CoNiAuAgSn4 (Cm)

This crystal was modelled from Ni2AuAgSn4 (C2/m; itself made from NiAuSn2 by substitution) by replacing 50% of the Ni by Co in an ordered pattern.

The geometry is from r2SCAN (500 eV cutoff) under symmetry constraints. Values from the hybrid HSE06, PBEsol and the machine-learned potential MACE-MPA-0 follow a separate relaxation.

Computing times, on virtual CPUs of a shared AMD EPYC server
Method | k-points | One run
r2SCAN | 9×9×9 | 3.6 min on 2 CPUs
PBEsol | 9×9×9 | 3.6 min on 1 CPU
r2SCAN (second run) | 9×9×9 | 3.7 min on 4 CPUs
HSE06 | 7×7×7 | 1.9 min on 8 CPUs
MACE-MPA-0 | n/a | under 1 s on 1 CPU
One run is the wall time to compute the 8-atom cell from scratch, at fixed geometry with those k-points, plus any analysis of its bands, orbitals and charges, which differs between methods.

The properties listed below are for a state with no moment on Co or Ni. HSE06 tends to make a metal's bands too wide and its moments too large, so a GGA is often nearer to measurement. The density of states is a broadened average over interpolated bands, and can be 20% or more from the value at the Fermi level itself.

Property | Method and value
Formation energy (eV/atom) | r2SCAN gives −0.044, HSE06 gives −0.029, PBEsol gives −0.163, MACE-MPA-0 gives −0.116
Volume per atom (Å³) | r2SCAN gives 19.52, HSE06 gives 19.42, PBEsol gives 19.13, MACE-MPA-0 gives 20.19
Bulk modulus (GPa) | r2SCAN gives 103, PBEsol gives 109, MACE-MPA-0 gives 82
Density of states within 0.4 eV of E_F (states/eV per atom) | r2SCAN gives 0.52, HSE06 gives 0.38, PBEsol gives 0.55
Shear modulus (GPa) | r2SCAN gives 40, PBEsol gives 41, MACE-MPA-0 gives 34
Debye temperature from elasticity (K) | r2SCAN gives 255, PBEsol gives 256, MACE-MPA-0 gives 235

It has no band gap in r2SCAN. It has none in HSE06 either.

At 0 K, PBEsol finds no imaginary vibration at the zone centre.

The crystal is monoclinic (Cm). Its primitive cell in fractional coordinates:
a, b, c = 4.11, 6.733, 6.73 Å; α, β, γ = 63.98°, 107.78°, 107.77°
Co 0.7503 0.7512 0.7494
Ni 0.2495 0.2492 0.2498
Ag 0.0019 0.0004 0.0033
Sn 0.8525 0.1824 0.5225
Sn 0.6497 0.322 0.9775
Sn 0.3503 0.6864 0.0141
Sn 0.1477 0.8096 0.4858
Au 0.4982 0.4988 0.4976